Cubic Mn21B6Pb2 from first principles

The starting structure is that of Co21B6Sb2 (Fm-3m), with Co replaced by Mn, and Sb replaced by Pb.

Method
VASP relaxed the atoms and the lattice in PBE, with PBE PAW potentials (B, Mn_pv, Pb_d), a 520 eV cutoff, Gaussian smearing of 0.1 eV and 4×4×4 k-points along the computed cell's own vectors. The spins are collinear and spin–orbit coupling is left out, so no moment has an orbital part. An atom's moment is the part within a sphere round it, so the atoms' moments needn't add up to the cell's. In a test, such moments on V to Ni lay typically 0.2 to 0.4 μB from measured ordered moments.

Computing times, on virtual CPUs of a shared Intel Xeon server
Method | k-points | Work | Runs | Total CPU time
PBE (VASP) | 4×4×4 | 1 cell of 29 atoms, relaxed | 3 | 2.5 h
A total includes any relaxation, mostly from another method's geometry, and further runs for band edges, spin states, other properties or references, whose cells and meshes can differ.

The PBE formation energy is against the pure elements, each relaxed by the same method, and has no fitted corrections. In a test on known compounds, such values lay typically 0.05 eV per atom from measured enthalpies, and over 0.18 in one case of ten. It doesn't show whether the crystal is stable against other compounds.

Structure
The crystal is cubic, Fm-3m (No. 225), with a = 10.756 Å. These and the sites are of the conventional cell, and the computed one has 29 atoms.

Element | Site | Position | Spin moment in PBE (μB)
B | 24e | 0, 0, 0.2704 | −0.08
Mn | 4a | 0, 0, 0 | 1.98
Mn | 32f | 0.1119, 0.1119, 0.3881 | 1.38
Mn | 48h | 0, 0.1695, 0.1695 | 0.85
Pb | 8c | 1/4, 1/4, 1/4 | −0.03

Results
Property | Method and value
Net spin moment of the 29-atom cell | PBE gives 22.99 μB
Formation energy | PBE gives −0.030 eV/atom
Volume | PBE gives 10.73 Å³ per atom

In PBE the state given has parallel spins, and no gap or one of under 0.1 eV. Its spins started with sizes of 4 μB on Mn. The crystal was relaxed from a start with parallel spins. No other order was tried, so the true one is left open. The relaxation kept the symmetry of the atoms and their starting spins. Any distortions of under 0.02 Å were then averaged out.